Monoclinic Pb2Zr2Se5S from first principles

Pb2Zr2Se5S was built from PbZrTe3 (R3m; itself made from Bi2Te3 by substitution) by replacing Te by S, then replacing 83.3% of the S by Se in an ordered pattern.

VASP relaxed the cell in rev-vdW-DF2, with PBE PAW potentials (S, Se, Zr_sv, Pb_d), a 450 eV cutoff, Gaussian smearing of 0.1 eV.

Computing times, on virtual CPUs of a shared server
Method | k-points | One run
rev-vdW-DF2 (VASP) | 8×5×3 | 2.2 min on 6 CPUs
One run is the wall time to compute the 10-atom cell from scratch, at fixed geometry with those k-points, plus any analysis of its bands, orbitals and charges, which differs between methods.

The density of states is a broadened average over interpolated bands, and can be 20% or more from the value at the Fermi level itself. The formation energy's elemental references include the S8 molecule. A review of the runs doubts the density of states, as the average over energy may be far from the value at the Fermi level itself, and can even change the other way.

The crystal is monoclinic (Pm). Its primitive cell in extended XYZ format, in Å:
10
Lattice="1.9242 -3.3328 0 -5.7677 -3.33 0.002 -1.9198 -1.1084 -10.4787" pbc="T T T"
Zr -3.826 -2.209 -2.16
Zr -0.019 -2.233 -2.174
Se -3.847 -4.443 -3.691
Se -1.926 -3.334 -0.543
Se -5.763 -3.327 -0.569
Se -1.908 -3.323 -6.473
Se -5.775 -3.334 -6.495
S -1.921 -1.109 -3.496
Pb -3.837 -2.215 -8.139
Pb -5.769 -5.552 -8.165

Property | rev-vdW-DF2
Formation energy (eV/atom) | −0.994
Volume per atom (Å³) | 26.86
Density of states within 0.4 eV of E_F (states/eV per atom) | 0.26

It has no band gap in rev-vdW-DF2, and the states at the Fermi level are mainly Zr d and Se p.

Its rev-vdW-DF2 energy of mixing from PbZrS3 and PbZrSe3 in the R3m structure is −6 meV/atom.